Trigonal Ni2Sn2Al from first principles

Ni2Sn2Al was built from Ni2Ga2Al (P-3m1) by replacing Ga by Sn.

Our DFT code relaxed the cell in r2SCAN, with our DFT code's soft PAW datasets, plane waves to 500 eV, Gaussian smearing of 0.1 eV. A copy was also relaxed with the hybrid HSE06 (our DFT code), PBEsol (our DFT code) and the machine-learned potential PET-OMat-S.

Computing times, on virtual CPUs of a shared AMD EPYC server
Method | k-points | One run
r2SCAN (our DFT code) | 11×11×8 | 39 s on 1 CPU
r2SCAN (VASP) | 11×11×8 | not given
PBEsol (our DFT code) | 11×11×8 | 35 s on 1 CPU
r2SCAN-L (VASP) | 11×11×8 | not given
r2SCAN+rVV10 (our DFT code) | 11×11×8 | 30 s on 1 CPU
HSE06 (our DFT code) | 10×10×8 | 34 s on 8 CPUs
HSE12s (our DFT code) | 10×10×8 | 34 s on 8 CPUs
PET-OMat-S | n/a | under 1 s on 1 CPU
PBEsol+DMFT (w2dynamics) | 14×14×10 | not given
One run is the wall time to compute the 5-atom cell from scratch, at fixed geometry with those k-points, plus any analysis of its bands, orbitals and charges, which differs between methods. DMFT's k-points and times are for primitive cells, which can have fewer atoms, and one run covers its bands and all the iterations of its loop.

The properties listed below are for a state with no moment on Ni. HSE06 tends to make a metal's bands too wide and its moments too large, so a GGA is often nearer to measurement. The density of states is a broadened average over interpolated bands, and can be 20% or more from the value at the Fermi level itself.

data_Ni2Sn2Al
_symmetry_space_group_name_H-M 'P-3m1'
_symmetry_Int_Tables_number 164
_cell_length_a 4.24
_cell_length_b 4.24
_cell_length_c 5.317
_cell_angle_alpha 90
_cell_angle_beta 90
_cell_angle_gamma 120
loop_
_atom_site_label
_atom_site_fract_x
_atom_site_fract_y
_atom_site_fract_z
Al1 0 0 0
Ni1 0.3333 0.6667 0.1558
Sn1 0.6667 0.3333 0.3327

At 0 K, PBEsol finds no imaginary vibration at the zone centre.

Property | Method and value
Formation energy (eV/atom) | r2SCAN gives −0.181, HSE06 gives −0.263, PBEsol gives −0.260, PET-OMat-S gives −0.226
Volume per atom (Å³) | r2SCAN gives 16.56, HSE06 gives 16.40, PBEsol gives 16.49, PET-OMat-S gives 17.17
Bulk modulus (GPa) | PET-OMat-S gives 86
Density of states within 0.4 eV of E_F (states/eV per atom) | r2SCAN gives 0.44, HSE06 gives 0.32, PBEsol gives 0.49

It has no band gap in r2SCAN. It has none in HSE06 or HSE12s either. RPA@r2SCAN in the program VASP has no result, as it didn't converge within the allowed steps. Dynamical mean-field theory (PBEsol+DMFT in w2dynamics; U = 8.5 eV and J = 0.93 eV on Ni d) describes the paramagnet at 600 K. Such results depend on U and J. The paramagnet is a Fermi liquid. It has a mass enhancement of 1.1 and no large unscreened d moment.